Relaxed structures: TiGeO4

In TiGeO4, every Ti atom was replaced by Zr or Hf. Each began in the structure of TiGeO4, and the atoms and the lattice relaxed within its symmetry.

TiGeO4 (C2/m), relaxed in r2SCAN (VASP):
{"group": "C2/m", "cell": {"a": 10.055, "b": 3.772, "c": 7.473, "beta": 112.07}, "sites": [["Ge", "4i", 0.1259, 0, 0.4417], ["O", "4i", 0.0792, 0, 0.663], ["O", "4i", 0.086, 0, 0.1728], ["O", "4i", 0.1653, 0.5, 0.9632], ["O", "4i", 0.1706, 0.5, 0.4597], ["Ti", "4i", 0.1266, 0, 0.9431]]}

TiGeO4 (C2/m), relaxed in PBEsol (VASP):
{"group": "C2/m", "cell": {"a": 10.073, "b": 3.773, "c": 7.471, "beta": 112.16}, "sites": [["Ge", "4i", 0.1255, 0, 0.442], ["O", "4i", 0.079, 0, 0.6644], ["O", "4i", 0.0852, 0, 0.1717], ["O", "4i", 0.1658, 0.5, 0.9652], ["O", "4i", 0.171, 0.5, 0.4597], ["Ti", "4i", 0.1275, 0, 0.9454]]}

ZrGeO4 (C2/m), relaxed in r2SCAN (VASP):
{"group": "C2/m", "cell": {"a": 12.187, "b": 3.857, "c": 7.165, "beta": 111.82}, "sites": [["Ge", "4i", 0.1529, 0, 0.4519], ["O", "4i", 0.0655, 0, 0.1899], ["O", "4i", 0.1021, 0, 0.6471], ["O", "4i", 0.1808, 0.5, 0.9989], ["O", "4i", 0.1863, 0.5, 0.4686], ["Zr", "4i", 0.1266, 0, 0.932]]}

HfGeO4 (C2/m), relaxed in r2SCAN (VASP) (doubtful: two programs disagree under PBEsol):
{"group": "C2/m", "cell": {"a": 11.89, "b": 3.854, "c": 7.145, "beta": 111.4}, "sites": [["Ge", "4i", 0.151, 0, 0.4511], ["Hf", "4i", 0.1275, 0, 0.9332], ["O", "4i", 0.0663, 0, 0.1867], ["O", "4i", 0.101, 0, 0.6495], ["O", "4i", 0.1794, 0.5, 0.9922], ["O", "4i", 0.1843, 0.5, 0.4662]]}

HfGeO4 (C2/m), relaxed in PBEsol (VASP) (doubtful: two programs disagree under PBEsol):
{"group": "C2/m", "cell": {"a": 11.854, "b": 3.861, "c": 7.142, "beta": 111.37}, "sites": [["Ge", "4i", 0.1502, 0, 0.451], ["Hf", "4i", 0.1281, 0, 0.9345], ["O", "4i", 0.0661, 0, 0.1855], ["O", "4i", 0.0998, 0, 0.6499], ["O", "4i", 0.1797, 0.5, 0.9927], ["O", "4i", 0.1842, 0.5, 0.4666]]}

HfGeO4 (C2/m), held on the lattice of TiGeO4, relaxed in r2SCAN (VASP):
{"group": "C2/m", "cell": {"a": 10.055, "b": 3.772, "c": 7.473, "beta": 112.07}, "sites": [["Ge", "4i", 0.1308, 0, 0.4457], ["Hf", "4i", 0.1216, 0, 0.9321], ["O", "4i", 0.0831, 0, 0.6546], ["O", "4i", 0.0957, 0, 0.1895], ["O", "4i", 0.1631, 0.5, 0.9915], ["O", "4i", 0.1686, 0.5, 0.4603]]}

HfGeO4 (C2/m), held on the lattice of TiGeO4, relaxed in PBEsol (VASP):
{"group": "C2/m", "cell": {"a": 10.073, "b": 3.773, "c": 7.471, "beta": 112.16}, "sites": [["Ge", "4i", 0.1305, 0, 0.4462], ["Hf", "4i", 0.1222, 0, 0.934], ["O", "4i", 0.0829, 0, 0.6556], ["O", "4i", 0.0947, 0, 0.1891], ["O", "4i", 0.164, 0.5, 0.9966], ["O", "4i", 0.1689, 0.5, 0.4606]]}
